Relaxed structures from a DFT study of W on Al's site in AlAs (F-43m)

They can include metastable forms and reference structures, such as a clean host or a free molecule. Learned potentials proposed many of the starting structures, and made any amorphous part.

A periodic cell (Al26As27W, charge +3), relaxed in r2SCAN:
54
Lattice="-8.5181 0 8.5181 0 8.5181 8.5181 -8.5181 8.5181 0" pbc="T T T"
Al -2.892 2.899 0.079
Al -5.63 5.64 0.069
Al -5.673 2.854 2.845
Al -2.887 0.083 2.89
Al -0.073 2.895 2.888
Al -8.454 5.636 2.887
Al -2.849 5.673 2.853
Al -5.635 8.464 2.884
As -4.254 4.251 4.261
As -7.098 7.103 4.28
As -9.917 9.923 4.29
Al -5.625 0.085 5.625
Al -8.448 2.894 5.632
Al -0.067 5.641 5.631
Al -2.889 8.463 5.632
Al -2.837 2.852 5.676
Al -11.34 5.7 5.696
Al -5.665 5.67 5.665
Al -8.506 8.508 5.711
Al -5.702 11.349 5.7
As -7.11 4.289 7.106
As -9.934 7.104 7.103
As -4.283 7.106 7.1
As -12.743 9.924 7.115
As -7.1 9.935 7.102
As -9.92 12.754 7.113
Al -5.63 2.896 8.437
Al -2.888 5.636 8.446
Al -8.518 5.712 8.518
Al -11.325 8.511 8.529
Al -5.709 8.512 8.51
Al -8.515 11.325 8.521
W -8.509 16.972 8.524
As -9.927 4.289 9.929
As -12.753 7.106 9.939
As -7.103 7.106 9.934
As -15.678 9.906 9.866
As -9.936 9.938 9.936
As -4.288 9.925 9.923
As -7.109 12.755 9.928
As -9.949 15.635 9.935
As -12.783 12.777 9.958
Al -5.697 5.701 11.339
Al -8.527 8.514 11.326
Al -11.34 11.35 11.335
As -7.115 9.927 12.748
As -9.936 7.11 12.756
As -12.779 9.986 12.777
As -15.595 12.779 12.774
As -9.964 12.775 12.781
As -12.776 15.599 12.776
As -12.775 12.777 15.592
As -15.61 15.64 15.611
As -9.862 9.886 15.703

A periodic cell (Al26As27W, charge +1, atomic moments summing to 1.7 μB), relaxed in r2SCAN:
54
Lattice="-8.5181 0 8.5181 0 8.5181 8.5181 -8.5181 8.5181 0" pbc="T T T"
Al -2.853 2.859 0.037
Al -5.644 5.651 0.036
Al -5.676 2.845 2.844
Al -2.842 5.681 2.846
Al -2.865 0.041 2.865
Al -0.032 2.861 2.855
Al -8.487 5.65 2.871
Al -5.657 8.5 2.861
As -4.258 4.263 4.26
As -7.098 7.106 4.266
As -9.934 9.943 4.269
Al -0.032 5.653 5.649
Al -5.652 0.041 5.654
Al -2.839 2.845 5.676
Al -8.488 2.858 5.665
Al -11.348 5.684 5.689
Al -5.675 5.68 5.672
Al -8.517 8.519 5.687
Al -2.859 8.5 5.66
Al -5.684 11.352 5.686
As -7.1 4.278 7.095
As -9.935 7.105 7.1
As -4.271 7.107 7.095
As -12.764 9.943 7.1
As -7.099 9.941 7.1
As -9.935 12.772 7.099
Al -5.663 2.862 8.479
Al -8.518 5.689 8.518
Al -2.872 5.653 8.48
Al -11.348 8.519 8.519
Al -5.686 8.52 8.518
Al -8.517 11.35 8.519
W -8.513 16.99 8.522
As -9.937 4.278 9.94
As -12.766 7.107 9.941
As -7.101 7.105 9.935
As -15.617 9.947 9.932
As -9.936 9.941 9.937
As -4.271 9.944 9.937
As -12.782 12.774 9.946
As -7.099 12.772 9.938
As -9.966 15.593 9.962
Al -5.688 5.685 11.348
Al -8.518 8.52 11.35
Al -11.352 11.352 11.351
As -9.939 7.107 12.769
As -7.101 9.944 12.768
As -12.776 9.957 12.778
As -15.606 12.774 12.773
As -9.948 12.772 12.783
As -12.776 15.607 12.777
As -9.931 9.941 15.627
As -12.77 12.772 15.608
As -15.587 15.593 15.592

A periodic cell (Al26As27W, charge -1), relaxed in r2SCAN:
54
Lattice="-8.5181 0 8.5181 0 8.5181 8.5181 -8.5181 8.5181 0" pbc="T T T"
Al -2.844 5.673 2.833
Al -5.692 8.52 2.827
Al -8.523 11.354 2.844
As -7.101 7.087 4.246
As -9.947 9.929 4.247
As -4.266 4.25 4.254
Al -5.685 5.674 5.678
Al -8.525 8.504 5.66
Al -11.37 11.33 5.668
Al -5.69 11.354 5.667
Al -8.527 14.177 5.684
As -7.103 4.255 7.088
As -9.947 7.093 7.091
As -4.258 7.095 7.087
As -12.792 9.929 7.09
As -7.103 9.923 7.087
As -9.952 12.746 7.086
Al -8.526 5.665 8.51
Al -11.379 8.504 8.512
Al -5.673 8.509 8.513
Al -8.525 11.34 8.513
Al -14.193 11.354 8.517
Al -11.35 14.18 8.512
Al -5.706 14.181 8.507
As -9.95 4.256 9.932
As -12.793 7.085 9.935
As -7.108 7.096 9.93
As -15.626 9.949 9.933
As -9.951 9.923 9.935
As -4.255 9.933 9.929
As -7.098 12.747 9.94
As -12.78 12.781 9.931
As -9.92 15.61 9.905
Al -11.369 11.354 11.348
Al -8.529 14.18 11.335
Al -11.353 17.003 11.34
Al -5.684 5.673 11.353
Al -8.524 8.51 11.364
Al -5.679 11.328 11.357
As -9.951 7.094 12.777
As -12.795 9.942 12.76
As -7.107 9.934 12.782
As -15.625 12.781 12.774
As -9.951 12.784 12.757
As -12.786 15.617 12.769
Al -11.372 8.529 14.182
Al -8.536 11.362 14.178
Al -11.371 14.19 14.185
Al -14.216 17.003 14.202
As -9.956 9.952 15.597
As -12.8 12.783 15.604
As -15.654 15.609 15.63
W -8.527 8.525 17.026
Al -11.376 11.361 17.018

A periodic cell (Al26As27W, charge -1, atomic moments summing to 1.5 μB), relaxed in r2SCAN:
54
Lattice="-8.5181 0 8.5181 0 8.5181 8.5181 -8.5181 8.5181 0" pbc="T T T"
Al -5.657 8.505 2.866
Al -8.508 11.359 2.857
As -4.258 4.255 4.261
As -7.094 7.089 4.262
As -9.937 9.937 4.254
Al -5.682 5.669 5.688
Al -8.512 8.518 5.672
Al -2.86 8.501 5.655
Al -11.361 11.338 5.676
Al -8.509 14.201 5.7
As -7.104 4.249 7.101
As -9.937 7.106 7.099
As -4.254 7.088 7.099
As -12.786 9.935 7.097
As -7.092 9.94 7.099
As -9.942 12.765 7.09
W -8.536 0.146 8.5
Al -8.519 5.675 8.518
Al -11.368 8.517 8.523
Al -5.667 8.515 8.517
Al -14.184 11.357 8.528
Al -8.515 11.361 8.521
Al -2.862 11.365 8.512
Al -11.33 14.198 8.527
Al -5.7 14.199 8.516
As -9.934 4.249 9.934
As -12.78 7.091 9.942
As -7.098 7.104 9.937
As -9.939 9.94 9.94
As -4.247 9.933 9.942
As -12.77 12.788 9.944
As -9.871 15.628 9.883
As -15.554 9.939 10.007
As -7.088 12.765 9.951
Al -8.521 14.201 11.34
Al -11.325 16.995 11.335
Al -11.352 5.669 11.351
Al -8.521 8.516 11.366
Al -5.671 11.335 11.364
Al -11.36 11.357 11.366
Al -14.191 14.199 11.361
As -9.938 7.088 12.777
As -12.775 9.94 12.779
As -7.096 9.934 12.785
As -15.608 12.79 12.784
As -9.945 12.797 12.768
As -12.776 15.629 12.777
Al -14.187 11.358 14.194
Al -8.525 11.366 14.168
Al -11.36 14.2 14.194
Al -14.224 16.994 14.224
As -10.023 9.978 15.523
As -12.784 12.796 15.611
As -15.673 15.627 15.681

A periodic cell (Al26As27W, charge -3), relaxed in r2SCAN:
54
Lattice="-8.5181 0 8.5181 0 8.5181 8.5181 -8.5181 8.5181 0" pbc="T T T"
Al -2.845 2.85 0.083
As -7.097 7.104 4.223
As -4.256 4.259 4.261
As -9.931 9.937 4.258
Al -8.43 2.851 5.67
Al -5.688 5.688 5.678
Al -2.777 8.37 5.737
Al -8.502 8.508 5.668
Al -11.35 11.342 5.688
As -7.052 4.264 7.118
As -4.265 7.038 7.135
As -9.921 7.091 7.115
As -12.781 9.936 7.106
As -7.076 9.927 7.113
As -9.937 12.773 7.099
Al -8.496 5.658 8.539
Al -11.369 8.508 8.534
Al -5.652 8.496 8.54
Al -8.505 11.365 8.53
Al -14.22 11.296 8.59
Al -11.296 14.205 8.589
As -15.723 9.835 9.837
As -9.825 15.731 9.797
As -12.814 7.106 9.938
As -7.093 12.801 9.944
As -9.918 4.265 9.984
As -7.062 7.07 9.972
As -9.923 9.927 9.959
As -4.246 9.922 9.978
As -12.753 12.747 9.959
Al -11.359 5.69 11.347
Al -14.24 8.598 11.317
Al -16.966 11.298 11.338
Al -8.579 14.258 11.292
Al -11.285 16.962 11.328
Al -8.495 8.496 11.382
Al -11.348 11.334 11.419
Al -5.681 11.343 11.355
Al -14.15 14.152 11.402
As -9.899 7.038 12.767
As -12.749 9.869 12.803
As -7.057 9.921 12.787
As -15.592 12.748 12.799
As -9.898 12.798 12.769
As -12.754 15.624 12.802
Al -14.135 11.334 14.204
Al -11.345 14.159 14.21
Al -16.966 14.203 14.255
Al -14.231 16.961 14.271
As -10.211 10.205 15.334
As -12.785 12.797 15.657
As -15.766 15.73 15.729
W -8.821 8.829 16.736
Al -14.265 14.258 16.975

A periodic cell (Al26As27W, charge -3, atomic moments summing to 1.5 μB), relaxed in r2SCAN:
54
Lattice="-8.5181 0 8.5181 0 8.5181 8.5181 -8.5181 8.5181 0" pbc="T T T"
Al -2.774 2.792 0.07
As -7.1 7.09 4.249
As -4.254 4.262 4.259
As -9.925 9.943 4.268
Al -8.426 2.868 5.637
Al -5.674 5.685 5.691
Al -8.505 8.508 5.679
Al -11.353 11.349 5.687
Al -2.747 8.379 5.751
As -7.065 4.267 7.109
As -9.929 7.09 7.118
As -4.258 7.054 7.135
As -12.787 9.944 7.106
As -7.078 9.929 7.113
As -9.931 12.774 7.097
Al -8.499 5.669 8.535
Al -11.372 8.509 8.534
Al -5.654 8.505 8.54
Al -8.508 11.36 8.529
Al -14.222 11.33 8.582
Al -11.307 14.196 8.577
As -9.842 15.699 9.818
As -12.819 7.103 9.934
As -15.707 9.87 9.878
As -9.917 4.274 9.968
As -7.065 7.084 9.961
As -9.927 9.927 9.956
As -4.234 9.921 9.97
As -12.752 12.742 9.98
As -7.09 12.782 9.951
Al -11.361 5.693 11.337
Al -14.257 8.577 11.34
Al -16.986 11.329 11.347
Al -8.564 14.245 11.3
Al -11.288 16.972 11.337
Al -8.498 8.506 11.375
Al -11.351 11.311 11.434
Al -5.664 11.333 11.35
Al -14.157 14.164 11.393
As -9.902 7.05 12.758
As -12.766 9.848 12.81
As -7.05 9.922 12.777
As -15.577 12.756 12.794
As -9.909 12.806 12.755
As -12.743 15.606 12.807
Al -14.135 11.333 14.208
Al -11.349 14.141 14.231
Al -16.989 14.201 14.231
Al -14.227 16.964 14.254
As -10.205 10.245 15.262
As -12.782 12.78 15.692
As -15.77 15.701 15.7
W -8.85 8.85 16.767
Al -14.279 14.24 16.986

A periodic cell (Al26As27W, charge -2, atomic moments summing to 0.4 μB), relaxed in r2SCAN:
54
Lattice="-8.5181 0 8.5181 0 8.5181 8.5181 -8.5181 8.5181 0" pbc="T T T"
Al -5.692 8.514 2.83
As -4.259 4.246 4.249
As -7.096 7.08 4.249
As -9.944 9.926 4.242
Al -5.685 5.662 5.682
Al -8.518 8.504 5.657
Al -2.847 8.501 5.658
Al -11.365 11.325 5.67
As -7.102 4.236 7.089
As -9.942 7.094 7.093
As -4.251 7.078 7.088
As -12.798 9.923 7.086
As -7.1 9.929 7.089
As -9.951 12.761 7.076
W -8.559 0.09 8.471
Al -8.522 5.654 8.51
Al -11.381 8.505 8.514
Al -5.664 8.506 8.504
Al -14.198 11.334 8.541
Al -8.522 11.359 8.51
Al -11.326 14.198 8.538
Al -5.714 14.198 8.488
As -9.941 4.232 9.929
As -12.794 7.081 9.931
As -7.103 7.096 9.924
As -15.604 9.908 9.95
As -9.947 9.931 9.93
As -4.244 9.922 9.932
As -12.776 12.779 9.929
As -7.091 12.759 9.941
As -9.86 15.625 9.877
Al -11.353 5.664 11.336
Al -5.674 11.322 11.349
Al -8.537 14.194 11.331
Al -11.321 16.97 11.321
Al -8.527 8.506 11.359
Al -17.009 11.331 11.356
Al -11.371 11.352 11.359
Al -14.195 14.186 11.352
As -9.942 7.077 12.769
As -12.785 9.925 12.764
As -7.098 9.924 12.774
As -15.614 12.775 12.77
As -9.951 12.786 12.76
As -12.782 15.622 12.765
Al -14.19 11.35 14.181
Al -8.537 11.353 14.162
Al -17.014 14.192 14.209
Al -11.369 14.186 14.182
Al -14.234 16.973 14.217
As -10.006 9.966 15.527
As -12.79 12.786 15.603
As -15.684 15.626 15.668
Al -11.377 11.349 17.003

A periodic cell (Al26As27W, charge -2, atomic moments summing to 2.2 μB), relaxed in r2SCAN:
54
Lattice="-8.5181 0 8.5181 0 8.5181 8.5181 -8.5181 8.5181 0" pbc="T T T"
Al -5.702 8.517 2.825
As -7.112 7.076 4.236
As -9.942 9.934 4.226
As -4.266 4.248 4.252
Al -5.684 5.68 5.678
Al -8.525 8.51 5.65
Al -11.379 11.308 5.663
Al -8.514 14.164 5.7
As -7.108 4.27 7.09
As -9.954 7.105 7.085
As -4.239 7.079 7.097
As -12.822 9.931 7.093
As -7.094 9.923 7.083
As -9.956 12.73 7.078
W -8.538 0.123 8.501
Al -5.698 2.847 8.529
Al -8.528 5.684 8.509
Al -11.394 8.509 8.511
Al -5.657 8.51 8.51
Al -8.525 11.336 8.512
Al -11.325 14.164 8.526
Al -5.727 14.164 8.495
As -9.947 4.271 9.93
As -12.813 7.079 9.924
As -7.1 7.107 9.932
As -9.958 9.922 9.938
As -4.231 9.931 9.929
As -7.094 12.729 9.946
As -12.786 12.783 9.937
As -9.864 15.568 9.861
As -15.573 9.994 9.997
Al -8.512 2.852 11.347
Al -11.367 5.681 11.346
Al -8.539 14.162 11.321
Al -11.303 16.966 11.299
Al -8.527 8.509 11.37
Al -11.38 11.349 11.363
Al -5.672 11.305 11.361
Al -14.195 14.192 11.358
As -9.941 7.078 12.787
As -12.789 9.914 12.767
As -7.111 9.934 12.796
As -15.613 12.786 12.769
As -9.959 12.786 12.765
As -12.787 15.641 12.769
Al -11.353 8.52 14.194
Al -14.191 11.351 14.175
Al -8.543 11.373 14.188
Al -11.378 14.189 14.179
Al -14.268 16.965 14.242
As -10.012 10.011 15.531
As -12.79 12.785 15.601
As -15.708 15.567 15.681
Al -11.358 11.369 17.011

A periodic cell (Al26As27W, atomic moments summing to 0.9 μB), relaxed in r2SCAN:
54
Lattice="-8.5181 0 8.5181 0 8.5181 8.5181 -8.5181 8.5181 0" pbc="T T T"
Al -2.852 2.857 0.011
Al -5.673 5.661 0.012
Al -2.842 0.005 2.842
Al -5.676 2.835 2.844
Al -8.502 5.67 2.836
Al -0.018 2.862 2.853
Al -5.668 8.52 2.851
As -4.261 4.264 4.258
As -7.098 7.105 4.257
As -9.937 9.946 4.258
Al -2.845 2.835 5.673
Al -8.511 2.862 5.657
Al -11.356 5.689 5.676
Al -5.681 5.683 5.676
Al -0.022 5.671 5.677
Al -8.516 8.524 5.675
As -7.106 4.275 7.092
As -9.938 7.111 7.095
As -4.264 7.105 7.092
As -12.781 9.945 7.095
As -7.095 9.942 7.097
As -9.942 12.766 7.093
W -8.52 0.01 8.516
Al -5.673 2.858 8.499
Al -8.521 5.689 8.515
Al -2.848 5.662 8.498
Al -11.363 8.523 8.514
Al -5.675 8.522 8.519
Al -8.518 11.353 8.516
As -9.94 4.276 9.937
As -12.779 7.105 9.938
As -7.103 7.11 9.936
As -9.943 9.942 9.936
As -4.26 9.947 9.938
As -12.784 12.787 9.938
As -7.096 12.767 9.939
As -9.941 15.607 9.923
As -15.612 9.958 9.951
Al -11.36 11.364 11.349
Al -11.361 5.685 11.356
Al -5.685 5.688 11.354
Al -8.522 8.524 11.358
As -9.944 7.106 12.774
As -7.103 9.946 12.775
As -12.781 9.96 12.772
As -15.614 12.791 12.781
As -9.948 12.793 12.765
As -12.779 15.622 12.773
Al -11.376 8.521 14.179
Al -5.679 8.521 14.19
Al -14.199 11.364 14.198
As -9.951 9.959 15.597
As -12.775 12.787 15.608
As -15.619 15.606 15.626

A periodic cell (Al26As27W, atomic moments summing to 2.3 μB), relaxed in r2SCAN:
54
Lattice="-8.5181 0 8.5181 0 8.5181 8.5181 -8.5181 8.5181 0" pbc="T T T"
Al -5.679 2.843 2.838
Al -2.831 5.664 2.833
Al -2.847 0.018 2.85
Al -8.503 5.68 2.86
Al -5.642 8.496 2.879
Al -8.514 11.353 2.852
As -4.258 4.26 4.26
As -7.09 7.098 4.276
As -9.935 9.942 4.269
Al -2.873 8.498 5.641
Al -5.672 0.018 5.667
Al -2.837 2.844 5.682
Al -11.351 5.678 5.686
Al -5.684 5.664 5.688
Al -8.512 8.519 5.686
As -7.106 4.244 7.101
As -9.934 7.103 7.104
As -4.27 7.099 7.092
As -12.771 9.941 7.099
As -7.099 9.95 7.103
As -9.938 12.79 7.096
W -8.528 0.048 8.51
Al -14.179 5.681 8.535
Al -8.518 5.672 8.518
Al -2.851 5.684 8.508
Al -11.354 8.519 8.523
Al -5.682 8.519 8.514
Al -14.19 11.352 8.519
Al -8.516 11.372 8.519
Al -2.853 11.357 8.516
As -9.931 4.244 9.933
As -12.762 7.099 9.947
As -7.102 7.102 9.933
As -9.935 9.95 9.934
As -4.265 9.942 9.936
As -12.779 12.778 9.942
As -7.095 12.789 9.943
As -15.558 9.91 10.001
As -9.936 15.608 9.955
Al -5.684 5.68 11.352
Al -8.523 8.519 11.35
Al -11.357 11.356 11.36
As -9.942 7.098 12.763
As -7.101 9.943 12.767
As -12.776 9.951 12.778
As -15.609 12.778 12.778
As -9.945 12.782 12.777
As -12.777 15.613 12.778
Al -8.526 5.684 14.183
Al -14.191 11.356 14.199
Al -8.523 11.359 14.177
As -10.008 9.938 15.54
As -12.775 12.782 15.613
As -15.602 15.61 15.616

A periodic cell (Al26As27W, charge +2, atomic moments summing to 0.9 μB), relaxed in r2SCAN:
54
Lattice="-8.5181 0 8.5181 0 8.5181 8.5181 -8.5181 8.5181 0" pbc="T T T"
Al -2.861 2.876 0.07
Al -5.622 5.63 0.062
Al -5.68 2.848 2.849
Al -2.873 0.061 2.88
Al -0.05 2.875 2.881
Al -8.473 5.652 2.872
Al -2.843 5.677 2.853
Al -5.651 8.478 2.878
As -4.258 4.258 4.26
As -7.104 7.106 4.272
As -9.926 9.935 4.28
Al -5.647 0.061 5.641
Al -8.469 2.875 5.636
Al -0.046 5.652 5.645
Al -2.865 8.477 5.64
Al -2.836 2.847 5.671
Al -11.348 5.69 5.694
Al -5.674 5.676 5.665
Al -8.513 8.516 5.702
Al -5.681 11.35 5.697
As -7.111 4.282 7.09
As -9.937 7.103 7.102
As -4.277 7.109 7.089
As -12.759 9.937 7.098
As -7.095 9.941 7.103
As -9.928 12.766 7.101
Al -5.654 2.878 8.449
Al -2.893 5.633 8.453
Al -8.518 5.696 8.518
Al -11.344 8.516 8.52
Al -5.69 8.517 8.518
Al -8.516 11.341 8.519
W -8.512 16.988 8.523
As -9.926 4.283 9.947
As -12.759 7.107 9.947
As -7.099 7.104 9.933
As -15.63 9.936 9.889
As -9.94 9.941 9.933
As -4.276 9.939 9.94
As -12.791 12.772 9.942
As -7.105 12.767 9.937
As -9.988 15.613 9.915
Al -5.689 5.69 11.343
Al -8.521 8.518 11.334
Al -11.354 11.351 11.338
As -9.93 7.107 12.763
As -7.109 9.936 12.758
As -12.776 9.965 12.777
As -15.594 12.778 12.781
As -9.962 12.779 12.773
As -12.778 15.607 12.778
As -12.76 12.768 15.611
As -15.571 15.608 15.64
As -9.919 9.924 15.677

A periodic cell (Al63As64W, charge +1, atomic moments summing to 1.7 μB), relaxed in r2SCAN:
128
Lattice="-11.3574 0 11.3574 0 11.3574 11.3574 -11.3574 11.3574 0" pbc="T T T"
Al -2.859 2.859 0.03
Al -5.678 5.676 0.012
Al -8.492 8.492 0.03
Al -5.684 2.845 2.846
Al -8.512 5.673 2.846
Al -2.845 5.685 2.845
Al -5.672 8.513 2.845
Al -2.863 0.031 2.862
Al -0.029 2.86 2.858
Al -11.329 8.492 2.865
Al -8.496 11.332 2.861
As -4.26 4.261 4.259
As -7.098 7.1 4.26
As -9.937 9.939 4.269
As -12.776 12.778 4.27
Al -5.679 0.011 5.678
Al -8.512 2.845 5.673
Al -2.845 2.845 5.683
Al -11.347 5.676 5.679
Al -5.679 5.679 5.678
Al -0.011 5.676 5.678
Al -14.194 8.518 5.686
Al -8.513 8.513 5.684
Al -2.845 8.513 5.673
Al -5.679 11.348 5.679
Al -11.357 11.357 5.692
Al -8.519 14.194 5.682
As -7.098 4.261 7.097
As -9.939 7.102 7.1
As -4.26 7.1 7.097
As -12.778 9.938 7.101
As -7.102 9.939 7.1
As -15.614 12.778 7.099
As -9.937 12.78 7.101
As -12.779 15.614 7.1
Al -8.495 0.031 8.494
Al -5.673 2.845 8.511
Al -11.33 2.859 8.499
Al -14.194 5.682 8.521
Al -8.513 5.685 8.512
Al -2.846 5.673 8.511
Al -17.029 8.518 8.521
Al -11.356 8.521 8.52
Al -5.685 8.513 8.512
Al -0.029 8.493 8.492
Al -2.861 11.332 8.497
Al -14.195 11.359 8.52
Al -8.521 11.356 8.52
Al -11.359 14.194 8.52
Al -5.682 14.194 8.52
Al -8.519 17.028 8.519
As -9.939 4.272 9.937
As -12.779 7.103 9.936
As -7.102 7.102 9.938
As -15.613 9.938 9.937
As -9.939 9.94 9.938
As -4.271 9.94 9.936
As -18.443 12.778 9.938
As -12.777 12.778 9.938
As -7.102 12.78 9.936
As -15.614 15.614 9.935
As -9.937 15.614 9.936
As -12.777 18.444 9.937
Al -8.498 2.86 11.326
Al -5.679 5.677 11.345
Al -2.866 8.493 11.326
Al -11.358 5.693 11.357
Al -14.194 8.521 11.359
Al -8.521 8.521 11.355
Al -17.022 11.357 11.358
Al -11.358 11.358 11.357
Al -5.693 11.357 11.356
Al -14.195 14.194 11.355
Al -8.52 14.194 11.359
Al -11.357 17.021 11.357
W -11.356 22.697 11.359
As -12.777 4.272 12.776
As -15.614 7.102 12.777
As -9.937 7.103 12.777
As -18.444 9.94 12.778
As -12.776 9.94 12.776
As -7.102 9.938 12.777
As -21.297 12.777 12.773
As -15.614 12.78 12.778
As -9.938 12.778 12.776
As -4.272 12.778 12.776
As -18.455 15.618 12.779
As -12.778 15.614 12.778
As -7.101 15.614 12.778
As -9.938 18.444 12.777
As -15.62 18.452 12.781
As -12.786 21.287 12.784
Al -8.521 5.682 14.193
Al -11.359 8.521 14.194
Al -5.686 8.518 14.194
Al -14.194 11.356 14.194
Al -8.521 11.359 14.194
Al -17.032 14.194 14.195
Al -11.356 14.194 14.195
Al -14.196 17.028 14.195
As -12.776 7.102 15.614
As -15.614 9.939 15.613
As -9.938 9.938 15.613
As -18.454 12.781 15.617
As -12.779 12.78 15.613
As -7.101 12.778 15.615
As -21.292 15.618 15.617
As -15.618 15.616 15.618
As -9.937 15.614 15.614
As -18.457 18.455 15.615
As -12.782 18.452 15.62
As -15.619 21.29 15.619
Al -8.521 8.519 17.028
Al -11.358 11.357 17.022
Al -14.196 14.194 17.033
Al -17.037 17.036 17.036
As -12.778 9.94 18.444
As -9.94 12.778 18.444
As -15.618 12.781 18.455
As -18.454 15.616 18.454
As -12.781 15.617 18.455
As -21.29 18.452 18.452
As -15.616 18.454 18.456
As -18.453 21.29 18.453
As -12.773 12.774 21.301
As -15.617 15.617 21.292
As -18.452 18.452 21.291
As -21.286 21.287 21.287

A periodic cell (Al63As64W, charge -1), relaxed in r2SCAN:
128
Lattice="-11.3574 0 11.3574 0 11.3574 11.3574 -11.3574 11.3574 0" pbc="T T T"
Al -11.35 14.192 2.845
As -4.257 4.256 4.259
As -7.098 7.096 4.259
As -9.938 9.932 4.256
As -12.781 12.775 4.257
Al -5.678 5.674 5.679
Al -8.522 8.52 5.675
Al -11.358 11.353 5.667
Al -14.192 14.186 5.674
Al -11.353 17.036 5.681
As -7.098 4.256 7.1
As -9.935 7.096 7.097
As -4.258 7.096 7.099
As -12.777 9.937 7.095
As -7.095 9.936 7.096
As -15.618 12.777 7.096
As -9.938 12.773 7.094
As -12.778 15.612 7.096
Al -8.521 5.672 8.523
Al -11.358 8.514 8.514
Al -5.673 8.521 8.523
Al -14.201 11.353 8.514
Al -8.514 11.356 8.515
Al -17.041 14.186 8.522
Al -11.356 14.193 8.515
Al -14.193 17.031 8.521
Al -8.518 17.036 8.517
Al -11.346 19.868 8.527
As -9.935 4.256 9.937
As -12.776 7.097 9.939
As -7.095 7.096 9.935
As -15.62 9.937 9.938
As -9.935 9.935 9.937
As -4.254 9.933 9.94
As -18.458 12.775 9.933
As -12.778 12.773 9.937
As -7.094 12.773 9.939
As -15.619 15.612 9.937
As -9.937 15.614 9.938
As -12.78 18.447 9.935
Al -8.526 19.87 11.346
W -11.359 0.023 11.355
Al -11.357 5.667 11.358
Al -14.2 8.514 11.357
Al -8.513 8.514 11.359
Al -17.048 11.353 11.356
Al -11.357 11.353 11.358
Al -5.665 11.354 11.359
Al -19.87 14.191 11.365
Al -14.2 14.193 11.359
Al -8.514 14.194 11.357
Al -2.844 14.195 11.351
Al -17.033 17.036 11.362
Al -11.357 17.038 11.358
Al -5.682 17.037 11.353
Al -14.186 19.869 11.369
As -12.777 4.256 12.779
As -15.618 7.095 12.779
As -9.938 7.097 12.776
As -18.459 9.932 12.776
As -12.778 9.935 12.779
As -7.094 9.938 12.777
As -21.295 12.774 12.778
As -15.62 12.773 12.776
As -9.936 12.774 12.779
As -4.254 12.774 12.782
As -18.451 15.624 12.775
As -12.777 15.614 12.777
As -7.094 15.613 12.779
As -9.935 18.448 12.78
As -15.62 18.452 12.778
As -12.752 21.302 12.755
Al -14.191 5.672 14.193
Al -17.04 8.52 14.192
Al -11.355 8.514 14.201
Al -19.875 11.36 14.197
Al -14.199 11.356 14.2
Al -8.512 11.354 14.202
Al -17.04 14.197 14.196
Al -11.358 14.194 14.2
Al -5.671 14.186 14.193
Al -19.873 17.034 14.199
Al -14.197 17.036 14.197
Al -8.521 17.031 14.194
Al -17.032 19.872 14.2
Al -11.368 19.869 14.189
Al -14.187 22.692 14.19
As -12.779 7.096 15.619
As -15.619 9.936 15.619
As -9.937 9.938 15.62
As -18.455 12.779 15.617
As -12.776 12.773 15.62
As -7.094 12.778 15.62
As -21.297 15.625 15.621
As -15.617 15.615 15.615
As -9.936 15.613 15.62
As -18.455 18.456 15.617
As -12.779 18.452 15.619
As -15.621 21.296 15.621
Al -14.191 8.52 17.041
Al -17.037 11.364 17.035
Al -11.355 11.354 17.049
Al -19.877 14.197 17.032
Al -14.197 14.197 17.038
Al -8.521 14.186 17.043
Al -17.036 17.035 17.036
Al -11.362 17.037 17.033
Al -19.872 19.872 17.039
Al -14.199 19.872 17.032
Al -17.036 22.705 17.037
As -12.776 15.624 18.449
As -12.775 9.933 18.459
As -15.62 12.778 18.452
As -9.932 12.774 18.46
As -18.457 15.615 18.455
As -21.294 18.452 18.451
As -15.617 18.456 18.455
As -18.451 21.296 18.451
Al -14.199 11.36 19.873
Al -17.033 14.197 19.875
Al -11.362 14.195 19.869
Al -14.198 17.034 19.873
Al -17.04 19.872 19.873
Al -19.882 22.692 19.885
As -12.782 12.78 21.289
As -15.623 15.624 21.296
As -18.454 18.452 21.293
As -21.319 21.302 21.318
